Relaxed structures: Fe2CoNi

Films of Fe2CoNi with (110) faces were cut to different thicknesses. Each has the bulk's composition, and bare surfaces. The in-plane lattice was held at the bulk's, and all atoms relaxed.

Fe2CoNi (P4/mmm), spin-polarized, relaxed in PBEsol (Quantum ESPRESSO):
{"group": "P4/mmm", "cell": {"a": 2.861, "c": 5.366}, "sites": [["Co", "1c", 0.5, 0.5, 0], ["Fe", "2g", 0, 0, 0.2489], ["Ni", "1d", 0.5, 0.5, 0.5]]}

The (110) surface of Fe2CoNi (P4/mmm), 4.1 Å film, spin-polarized, relaxed in PBEsol (Quantum ESPRESSO):
8
Lattice="4.0465 0 0 0 5.3679 0 0 0 15.0293" pbc="T T F"
Fe 2.023 1.313 6.43
Fe 2.023 4.055 6.43
Co 0 0 6.665
Ni 0 2.684 6.665
Co 2.023 0 8.365
Ni 2.023 2.684 8.365
Fe 0 1.313 8.599
Fe 0 4.055 8.599

The (110) surface of Fe2CoNi (P4/mmm), 6.1 Å film, spin-polarized, relaxed in PBEsol (Quantum ESPRESSO):
12
Lattice="4.0465 0 0 0 5.3679 0 0 0 17.0587" pbc="T T F"
Fe 2.023 1.309 6.468
Fe 2.023 4.059 6.468
Co 0 0 6.626
Ni 0 2.684 6.602
Co 2.023 0 8.529
Fe 0 1.33 8.529
Ni 2.023 2.684 8.529
Fe 0 4.038 8.529
Co 0 0 10.433
Ni 0 2.684 10.456
Fe 2.023 1.309 10.591
Fe 2.023 4.059 10.591

The (110) surface of Fe2CoNi (P4/mmm), 8.1 Å film, spin-polarized, relaxed in PBEsol (Quantum ESPRESSO):
16
Lattice="4.0465 0 0 0 5.3679 0 0 0 19.088" pbc="T T F"
Fe 2.023 1.297 6.404
Fe 2.023 4.07 6.404
Ni 0 2.684 6.637
Co 0 0 6.69
Ni 2.023 2.684 8.343
Co 2.023 0 8.478
Fe 0 1.358 8.608
Fe 0 4.01 8.608
Fe 2.023 1.358 10.48
Fe 2.023 4.01 10.48
Co 0 0 10.61
Ni 0 2.684 10.745
Co 2.023 0 12.398
Ni 2.023 2.684 12.451
Fe 0 1.297 12.684
Fe 0 4.07 12.684
